Computed properties of LaCo2Al (R-3m)

This crystal was modelled from LaNi2Ga (R-3m) by replacing Ni by Pd, then replacing Ga by Al, then replacing Pd by Co.

Method
Our DFT code relaxed the cell in r2SCAN, with our DFT code's soft PAW datasets, plane waves to 500 eV, Gaussian smearing of 0.1 eV. A copy was also relaxed with the hybrid HSE06 (our DFT code) and PBEsol (our DFT code).

Computing times, on virtual CPUs of a shared AMD EPYC server
Method | k-points | One run
r2SCAN (our DFT code) | 10×10×10 | 67 s on 1 CPU
PBEsol (our DFT code) | 10×10×10 | 41 s on 1 CPU
mBEEF (VASP) | 10×10×10 | not given
rSCAN (VASP) | 10×10×10 | not given
HSE12s (our DFT code) | 8×8×8 | 53 s on 8 CPUs
HSE06 (our DFT code) | 8×8×8 | 46 s on 8 CPUs
PBEsol+DMFT (w2dynamics) | 12×12×12 | not given
One run is the wall time to compute the 4-atom cell from scratch, at fixed geometry with those k-points, plus any analysis of its bands, orbitals and charges, which differs between methods. DMFT's k-points and times are for primitive cells, which can have fewer atoms, and one run covers its bands and all the iterations of its loop.

r2SCAN tends to overstate a metal's moments. HSE06 tends to make a metal's bands too wide and its moments too large, so a GGA is often nearer to measurement. Bulk LaCo2Al was computed with parallel spins. At its relaxed geometry under PBEsol, one antiparallel start ends within 15 meV per magnetic atom, so the true order is left open. That test may not hold for r2SCAN, which finds much larger moments.

Structure
The crystal is trigonal (R-3m). Its primitive cell in JSON:
{"lattice_angstrom": [[4.2137, 0.0, 0.0], [-2.1069, -3.6492, 0.0], [0.0, 2.4328, -5.1548]], "species": ["Co", "Co", "Al", "La"], "fractional": [[0.8217, 0.6434, 0.465], [0.1783, 0.3566, 0.535], [0.5, 0.0, 0.5], [0.0, 0.0, 0.0]]}

Stability
At 0 K, r2SCAN finds no imaginary vibration at the zone centre, though the hybrid HSE12s in our DFT code finds it unstable, with imaginary vibration at the zone centre (down to 92i cm⁻¹).

Properties
Method | Formation energy (eV/atom) | Spin moment per atom (μB) | Volume per atom (Å³) | Bulk modulus (GPa)
r2SCAN | −0.230 | 0.78 | 19.82 | n/a
HSE06 | −0.277 | 0.91 | 20.87 | 67
PBEsol | −0.262 | 0.24 | 18.07 | 91

It has no band gap in r2SCAN, and the states at the Fermi level are mainly Co d and La d. It has none in HSE12s or HSE06 either. Dynamical mean-field theory (PBEsol+DMFT in w2dynamics; U = 7.3 eV and J = 0.88 eV on Co d; no 4f states) describes the paramagnet at 600 K. Such results depend on U and J. The paramagnet is a Fermi liquid. It has a mass enhancement of 1.7 and no large unscreened d moment.